Crystal record: CaHfSe3 (P-1)

This crystal was built from BaHfSe3 (P-1) by replacing Ba by Ca.

HSE06: hybrid DFT (our DFT code), gave the structure
r2SCAN: meta-GGA DFT (our DFT code), relaxed for itself
r2SCAN+rVV10+SOC: meta-GGA DFT (our DFT code), at the HSE06 geometry
PET-MAD-S 1.6: machine-learned potential, relaxed for itself

Computing times, on virtual CPUs of a shared AMD EPYC server
Method | k-points | One run
HSE06 (our DFT code) | 3×3×3 | 77 s on 2 CPUs
r2SCAN (our DFT code) | 4×4×4 | 2.3 min on 1 CPU
r2SCAN+rVV10+SOC (our DFT code) | 4×4×4 | 71 s on 4 CPUs
DD-r2SCANH (VASP) | 2×2×3 | not given
PET-MAD-S 1.6 | n/a | under 1 s on 1 CPU
One run is the wall time to compute the 10-atom cell from scratch, at fixed geometry with those k-points, plus any analysis of its bands, orbitals and charges, which differs between methods. One run of DD-r2SCANH (VASP) leaves out the run for its permittivity. Semilocal runs correct the energies, forces and stresses of HSE06 (our DFT code) for a coarse k-mesh, and a single run's time leaves them out.

The HSE06 k-mesh is coarse, which can put its gap about 0.05 eV off.

The crystal is triclinic (P-1). Its primitive cell in POSCAR format:
CaHfSe3
1.0
6.4991 -0.0232 0.356
0.0097 6.8831 -0.118
1.5004 3.2865 6.1812
Se Ca Hf
6 2 2
Direct
0.1834 0.0714 0.2608
0.8166 0.9286 0.7392
0.222 0.6614 0.0626
0.778 0.3386 0.9374
0.344 0.2455 0.6698
0.656 0.7545 0.3302
0.1931 0.6653 0.6542
0.8069 0.3347 0.3458
0 0 0
0.5 0 0

Ca has 6 Se at 2.97 to 3.16 Å.

Property | Method and value
Band gap (eV) | HSE06 gives 1.09, r2SCAN gives 0.68, r2SCAN+rVV10+SOC gives 0.60
Formation energy (eV/atom) | HSE06 gives −1.654, r2SCAN gives −1.704, PET-MAD-S 1.6 gives −1.705
Volume per atom (Å³) | HSE06 gives 27.54, r2SCAN gives 27.26, PET-MAD-S 1.6 gives 26.92
Bulk modulus (GPa) | PET-MAD-S 1.6 gives 33
Harmonic-mean hole mass (m_e) | r2SCAN gives 0.41
Shear modulus (GPa) | PET-MAD-S 1.6 gives 19

PBEsol in our DFT code disagrees on the band gap, giving 0.17 eV. Local-orbital PBEsol in the program GPAW disagrees on the band gap, giving 0.29 eV.

At 0 K, HSE06 finds no imaginary vibration at the zone centre, though PBEsol in our DFT code finds it unstable, with imaginary vibration at the zone centre (down to 37i cm⁻¹).